Magnetic moments of CuCdMnF6 (P-31c)

The starting structure is that of LiCdFeF6 (P-31c), with Fe replaced by Mn, and Li replaced by Cu.

Method
VASP relaxed the atoms and the lattice in PBE+U, with PBE PAW potentials (F, Mn_pv, Cu, Cd), a 520 eV cutoff, Gaussian smearing of 0.05 eV, U = 3.9 eV on Mn d and 5×5×3 k-points along the computed cell's own vectors. r2SCAN was run once at that geometry, with no U, from the same starting spins. The spins are collinear and spin–orbit coupling is left out, so no moment has an orbital part. An atom's moment is the part within a sphere round it, so the atoms' moments needn't add up to the cell's. In a test, such moments on V to Ni lay typically 0.2 to 0.4 μB from measured ordered moments. In a test, a search of spin orders like the one below ended with antiparallel spins for three in four known antiferromagnets, and with parallel ones for seven in eight ferromagnets.

Computing times, on virtual CPUs of a shared server
Method | k-points | Work | Runs | Total CPU time
PBE+U (VASP) | 5×5×3 | 1 cell of 18 atoms, relaxed | 9 | 3.4 h
r2SCAN (VASP) | 5×5×3 | 1 cell of 18 atoms, fixed geometry | 1 | 54 min
A total includes any relaxation, mostly from another method's geometry, and further runs for band edges, spin states, other properties or references, whose cells and meshes can differ.

A machine-learned potential finds that the relaxed structure, once disturbed, distorts and gains about 8 meV per atom or more. In a metal, r2SCAN tends to overstate moments. The PBE+U formation energy is against the pure elements, each relaxed by the same method but with no U on Mn. It includes the fitted corrections of Wang et al. (2021) that the Materials Project uses: −0.462 eV for each F and −1.668 eV for each Mn. In a test on known compounds, such values lay typically 0.05 eV per atom from measured enthalpies, and over 0.18 in one case of ten. It doesn't show whether the crystal is stable against other compounds.

Structure
The crystal is trigonal (P-31c). Its 18-atom cell in JSON:
{"lattice_angstrom": [[5.4538, 0.0, 0.0], [-2.7269, 4.7232, 0.0], [0.0, 0.0, 9.608]], "species": ["F", "F", "F", "F", "F", "F", "F", "F", "F", "F", "F", "F", "Mn", "Mn", "Cu", "Cu", "Cd", "Cd"], "fractional": [[0.6484, 0.9902, 0.6352], [0.3516, 0.0098, 0.3648], [0.0098, 0.6582, 0.6352], [0.6484, 0.6582, 0.8648], [0.9902, 0.3418, 0.3648], [0.3516, 0.3418, 0.1352], [0.3418, 0.3516, 0.6352], [0.0098, 0.3516, 0.8648], [0.6582, 0.6484, 0.3648], [0.9902, 0.6484, 0.1352], [0.3418, 0.9902, 0.8648], [0.6582, 0.0098, 0.1352], [0.6667, 0.3333, 0.75], [0.3333, 0.6667, 0.25], [0.3333, 0.6667, 0.75], [0.6667, 0.3333, 0.25], [0.0, 0.0, 0.5], [0.0, 0.0, 0.0]]}

Spin moments in μB, in the same order of atoms:
PBE+U: −0.02 −0.02 −0.02 −0.02 −0.02 −0.02 −0.02 −0.02 −0.02 −0.02 −0.02 −0.02 4.64 4.64 −0.71 −0.71 0.00 0.00
r2SCAN: −0.01 −0.01 −0.01 −0.01 −0.01 −0.01 −0.01 −0.01 −0.01 −0.01 −0.01 −0.01 4.53 4.53 −0.70 −0.70 0.01 0.01

Results
Property | Method and value
Net spin moment of the 18-atom cell | PBE+U gives 8.00 μB, r2SCAN gives 8.00 μB
Formation energy | PBE+U gives −2.390 eV/atom
Volume | PBE+U gives 13.75 Å³ per atom

In PBE+U the state given has antiparallel spins that don't cancel, and no gap or one of under 0.1 eV. Its spins started with sizes of 5 μB on Mn and 1 μB on Cu. The crystal was first relaxed from a start with parallel spins, and two other patterns of signs were then tried at that geometry. The lower lay 12 meV per atom of Cu or Mn below the first state, so it was relaxed in its turn and is the one given. The first had parallel spins, with a net moment of 12.00 μB for this cell. An order that wasn't tried may lie lower. The relaxation kept the symmetry of the atoms and their starting spins. Any distortions of under 0.02 Å were then averaged out.